Relaxed structures: RuAgBi2O6

One point defect at a time was put into RuAgBi2O6: H interstitial; Cu interstitial. The perfect cell has 30 atoms. Its lattice was held, and the atoms relaxed.

RuAgBi2O6 (R3), spin-polarized, relaxed in r2SCAN+rVV10:
{"group": "R3", "cell": {"a": 5.836, "c": 13.859}, "sites": [["Ag", "3a", 0, 0, 0.9996], ["Bi", "3a", 0, 0, 0.241], ["Bi", "3a", 0, 0, 0.7543], ["O", "9b", 0.01, 0.7484, 0.6289], ["O", "9b", 0.0773, 0.3491, 0.1328], ["Ru", "3a", 0, 0, 0.5347]]}

A neutral H interstitial in RuAgBi2O6 (R3), 30-atom cell, spin-polarized, relaxed in r2SCAN:
31
Lattice="-2.9217 -5.0605 0 2.9217 -5.0605 0 0 0 14.1765" pbc="T T T"
Ag -0.042 -0.079 0.011
O 0.743 -5.536 0.447
O 0.678 -8.151 0.485
O -1.533 -6.781 0.455
Bi -0.041 -3.437 1.271
Ru -0.031 -6.809 1.781
O -1.135 -8.091 2.746
O 1.644 -7.091 2.722
O -0.606 -5.203 2.727
Bi 2.883 -5.079 3.424
Ag -0.042 -3.399 4.635
O 0.737 -8.797 5.104
O 1.416 -5.005 5.171
O 0.686 -1.335 5.178
Bi -0.162 -6.716 5.937
Ru -0.007 -10.012 6.44
O -0.71 -8.406 7.399
O -1.261 -5.304 7.412
O 1.77 -6.211 7.603
Bi -0.047 -3.406 8.143
H 1.5 -5.732 8.41
Ag -0.136 -6.853 9.596
O 0.682 -4.755 9.78
O 0.671 -2.15 9.926
O -1.591 -3.416 9.954
Bi -0.015 -0.043 10.836
Ru -0.058 -3.445 11.208
O -1.123 -4.799 12.182
O 1.618 -3.765 12.177
O -0.6 -1.93 12.242
Bi -0.044 -6.83 12.93

A neutral H interstitial in RuAgBi2O6 (R3), 30-atom cell, spin-polarized, relaxed in PBEsol (doubtful):
31
Lattice="-2.8824 -4.9924 0 2.8824 -4.9924 0 0 0 14.3868" pbc="T T T"
Ag 2.835 -5.07 0.017
O 0.692 -8.045 0.512
O -1.544 -6.711 0.485
O 0.719 -5.426 0.488
Bi -0.046 -3.388 1.314
Ru -0.045 -6.711 1.774
O 1.637 -6.93 2.749
O -0.687 -5.141 2.746
O -1.1 -8.041 2.76
Bi 2.829 -5.022 3.462
Ag -0.048 -3.337 4.591
O 0.738 -8.663 5.221
O 1.346 -4.92 5.284
O 0.648 -1.324 5.304
Bi -0.147 -6.592 6.079
Ru -0.024 -9.861 6.516
O -0.664 -8.308 7.517
O -1.244 -5.208 7.515
O 1.742 -6.135 7.69
Bi -0.049 -3.346 8.275
H 1.458 -5.674 8.526
Ag -0.094 -6.772 9.886
O 0.737 -4.711 9.922
O -1.55 -3.409 10.068
O 0.681 -2.094 10.068
Bi -0.018 -0.069 11.014
Ru -0.039 -3.416 11.339
O -1.055 -4.778 12.335
O 1.629 -3.66 12.351
O -0.656 -1.906 12.372
Bi -0.035 -6.755 13.095

A neutral H interstitial in RuAgBi2O6 (R3), 30-atom cell, spin-polarized, relaxed in r2SCAN+rVV10:
31
Lattice="-2.9178 -5.0538 0 2.9178 -5.0538 0 0 0 13.8591" pbc="T T T"
Ag -0.038 -0.075 0.018
O -1.524 -6.76 0.44
O 0.75 -5.531 0.427
O 0.673 -8.137 0.464
Bi -0.035 -3.427 1.207
Ru -0.026 -6.796 1.758
O -1.143 -8.07 2.714
O 1.652 -7.091 2.688
O -0.587 -5.185 2.697
Bi 2.884 -5.076 3.304
Ag -0.034 -3.401 4.556
O 0.751 -8.795 4.988
O 1.424 -4.995 5.049
O 0.675 -1.337 5.05
Bi -0.149 -6.715 5.753
Ru 0.003 -10.009 6.315
O -0.695 -8.386 7.257
O -1.247 -5.329 7.277
O 1.753 -6.217 7.443
Bi -0.049 -3.398 7.905
H 1.458 -5.737 8.242
Ag -0.155 -6.847 9.363
O 0.666 -4.749 9.56
O -1.592 -3.395 9.722
O 0.661 -2.149 9.692
Bi -0.02 -0.036 10.562
Ru -0.064 -3.437 10.971
O -1.14 -4.777 11.943
O 1.612 -3.77 11.933
O -0.59 -1.911 12.001
Bi -0.039 -6.816 12.594

A neutral Cu interstitial in RuAgBi2O6 (R3), 30-atom cell, spin-polarized, relaxed in r2SCAN:
31
Lattice="-2.9217 -5.0605 0 2.9217 -5.0605 0 0 0 14.1765" pbc="T T T"
O 0.796 -8.072 0.509
O -1.545 -6.775 0.509
O 0.749 -5.396 0.509
Bi 0 -3.374 1.448
Ru 0 -6.747 1.736
O -1.063 -7.977 2.922
O 1.596 -7.053 2.922
O -0.533 -5.212 2.922
Bi 0 0 3.422
Bi 0 -6.747 4.768
O 1.453 -5.001 5.144
O -2.136 -3.819 5.144
Ag 0 -3.374 5.052
O 0.682 -1.302 5.144
Ru 0 0 6.532
Cu 0 -6.747 7.435
O -0.612 -8.589 7.527
O 1.901 -6.356 7.527
O -1.289 -5.297 7.527
Bi 0 -3.374 8.203
Ag 0 -6.747 9.969
O 0.72 -4.686 9.969
O -1.497 -3.341 9.969
O 0.777 -2.094 9.969
Bi 0 0 10.745
Ru 0 -3.374 11.281
O -1.083 -4.709 12.226
O 1.698 -3.644 12.226
O -0.615 -1.768 12.226
Bi 0 -6.747 12.934
Ag 0 0 14.092

A neutral Cu interstitial in RuAgBi2O6 (R3), 30-atom cell, spin-polarized, relaxed in PBEsol (doubtful):
31
Lattice="-2.8824 -4.9924 0 2.8824 -4.9924 0 0 0 14.3868" pbc="T T T"
O 0.779 -7.981 0.541
O -1.537 -6.669 0.541
O 0.757 -5.319 0.541
Bi 0 -3.328 1.49
Ru 0 -6.657 1.757
O -1.037 -7.879 2.946
O 1.577 -6.943 2.946
O -0.54 -5.148 2.946
Bi 0 0 3.461
Bi 0 -6.657 4.846
O 1.425 -4.925 5.241
O -2.095 -3.764 5.241
Ag 0 -3.328 5.199
O 0.67 -1.296 5.241
Ru 0 0 6.596
Cu 0 -6.657 7.536
O -0.642 -8.463 7.604
O 1.886 -6.309 7.604
O -1.244 -5.197 7.604
Bi 0 -3.328 8.314
Ag 0 -6.657 10.104
O 0.753 -4.625 10.142
O -1.499 -3.332 10.142
O 0.747 -2.028 10.142
Bi 0 0 10.968
Ru 0 -3.328 11.422
O -1.028 -4.689 12.392
O 1.693 -3.539 12.392
O -0.664 -1.757 12.392
Bi 0 -6.657 13.111
Ag 0 0 14.26

A neutral Cu interstitial in RuAgBi2O6 (R3), 30-atom cell, spin-polarized, relaxed in r2SCAN+rVV10:
31
Lattice="-2.9178 -5.0538 0 2.9178 -5.0538 0 0 0 13.8591" pbc="T T T"
O 0.768 -8.071 0.487
O -1.538 -6.737 0.487
O 0.77 -5.407 0.487
Bi 0 -3.369 1.361
Ru 0 -6.738 1.709
O -1.093 -7.986 2.858
O 1.627 -7.061 2.858
O -0.534 -5.168 2.858
Bi 0 0 3.302
Bi 0 -6.738 4.673
Ag 0 -3.369 4.897
O 1.451 -4.993 5.033
O -2.132 -3.814 5.033
O 0.681 -1.301 5.033
Ru 0 0 6.403
Cu 0 -6.738 7.285
O -0.596 -8.578 7.41
O 1.891 -6.335 7.41
O -1.295 -5.302 7.41
Bi 0 -3.369 7.973
O 0.706 -4.682 9.734
O -1.49 -3.324 9.734
O 0.784 -2.101 9.734
Ag 0 -6.738 9.767
Bi 0 0 10.444
Ru 0 -3.369 11.047
O -1.099 -4.689 11.977
O 1.693 -3.661 11.977
O -0.594 -1.757 11.977
Bi 0 -6.738 12.621
Ag 0 0 13.775
